MgSc3C (Cmmm)

This crystal was modelled from MgSc3O (Cmmm) by replacing O by C.

We optimised the atoms and lattice with plane-wave r2SCAN in VASP, keeping the symmetry. For comparison we relaxed it with PBEsol (VASP), the machine-learned potential MACE-MPA-0 and BEEF-vdW (VASP).

Computing times, on virtual CPUs of a shared Intel Xeon server
Method | k-points | One run
r2SCAN (VASP) | 6×6×7 | 3.6 min on 4 CPUs
PBEsol (VASP) | 6×6×7 | 3.2 min on 2 CPUs
BEEF-vdW (VASP) | 6×6×7 | 3.6 min on 4 CPUs
MACE-MPA-0 | n/a | under 1 s on 1 CPU
One run is the wall time to compute the 10-atom cell from scratch, at fixed geometry with those k-points, plus any analysis of its bands, orbitals and charges, which differs between methods.

The formation energy's elemental references include diamond-cubic C. BEEF-vdW is a GGA with nonlocal correlation for dispersion forces, fitted with surface chemistry in mind. The density of states is a broadened average over interpolated bands, and can be 20% or more from the value at the Fermi level itself. A review of the runs doubts the density of states from r2SCAN (VASP), PBEsol (VASP) and BEEF-vdW (VASP), as the average over energy may be far from the value at the Fermi level itself, and can even change the other way.

Property | Method and value
Formation energy (eV/atom) | r2SCAN gives −0.419, PBEsol gives −0.331, MACE-MPA-0 gives −0.330, BEEF-vdW gives −0.334
Volume per atom (Å³) | r2SCAN gives 19.86, PBEsol gives 19.27, MACE-MPA-0 gives 19.56, BEEF-vdW gives 19.79
Bulk modulus (GPa) | MACE-MPA-0 gives 73
Density of states at E_F (states/eV per atom) | r2SCAN gives 1.05, PBEsol gives 1.24, BEEF-vdW gives 1.20

It has no band gap in r2SCAN, and the states at the Fermi level are mainly Sc d.

At 0 K, MACE-MPA-0 finds no imaginary vibration in a supercell of 80 atoms.

The crystal is orthorhombic (Cmmm). Its primitive cell in JSON:
{"lattice_angstrom": [[3.2918, -6.5462, 0.0], [3.2918, 6.5462, 0.0], [0.0, 0.0, 4.6089]], "species": ["C", "C", "Mg", "Mg", "Sc", "Sc", "Sc", "Sc", "Sc", "Sc"], "fractional": [[0.8719, 0.1281, 0.0], [0.1281, 0.8719, 0.0], [0.6191, 0.3809, 0.5], [0.3809, 0.6191, 0.5], [0.0, 0.5, 0.0], [0.5, 0.0, 0.0], [0.2349, 0.2349, 0.0], [0.7651, 0.7651, 0.0], [0.8652, 0.1348, 0.5], [0.1348, 0.8652, 0.5]]}